Monoclinic Ba4Ag2AsP from first principles

Ba4Ag2AsP was modelled from Ba4Au2AsP (P2/m) by replacing Au by Ag.

Our DFT code relaxed the cell in r2SCAN, with our DFT code's soft PAW datasets, plane waves to 500 eV, Gaussian smearing of 0.02 eV. That geometry also served for the hybrid HSE06 (VASP).

Computing times, on virtual CPUs of a shared AMD EPYC server
Method | k-points | One run
r2SCAN (our DFT code) | 4×5×3 | 59 s on 1 CPU
SCAN (VASP) | 4×5×3 | not given
TASK (GPAW) | 4×5×3 | not given
HSE06 (VASP) | 2×3×2 | not given
HISS (our DFT code) | 2×3×2 | 72 s on 1 CPU
One run is the wall time to compute the 8-atom cell from scratch, at fixed geometry with those k-points, plus any analysis of its bands, orbitals and charges, which differs between methods. Semilocal runs correct the energies, forces and stresses of HISS (our DFT code) for a coarse k-mesh, and a single run's time leaves them out.

The formation energy's elemental references include orthorhombic P. For the thermal conductivity, force constants were fitted to randomly displaced supercells, with k-meshes of their own, for the phonons' Boltzmann equation with three-phonon, four-phonon and isotope scattering. The crystal is perfect, ordered and at its 0 K volume, and conduction and scattering by electrons are left out. With r2SCAN or PBEsol, half of about 90 measured crystals came within a fifth and nine in ten within a factor of 2, not counting the softest and most anharmonic, for which no value is given. Heat that tunnels between modes is added, by Wigner's formula. A random alloy can conduct several times less than an ordered one, and tens of times less if its masses differ widely. A learned potential lacks long-range dipole forces, and is typically 10 to 25% from DFT.

Property | Method and value
Band gap (eV) | r2SCAN gives 0.87, HSE06 gives 1.12
Formation energy (eV/atom) | r2SCAN gives −0.811
Volume per atom (Å³) | r2SCAN gives 39.44
Mean lattice thermal conductivity at 300 K (W/(m K)) | r2SCAN gives 0.86

In r2SCAN the gap is indirect. TASK in the program GPAW disagrees on the band gap, giving 1.45 eV. PBEsol in our DFT code disagrees on the band gap, giving 0.56 eV.

At 0 K, r2SCAN finds no imaginary vibration at the zone centre.

data_Ba4Ag2AsP
_symmetry_space_group_name_H-M 'P2/m'
_symmetry_Int_Tables_number 10
_cell_length_a 8.257
_cell_length_b 4.765
_cell_length_c 8.478
_cell_angle_alpha 90
_cell_angle_beta 108.94
_cell_angle_gamma 90
loop_
_atom_site_label
_atom_site_fract_x
_atom_site_fract_y
_atom_site_fract_z
P1 0.5 0 0.5
As1 0 0.5 0.5
Ba1 0.2413 0 0.7119
Ba2 0.2671 0.5 0.2896
Ag1 0 0 0
Ag2 0.5 0.5 0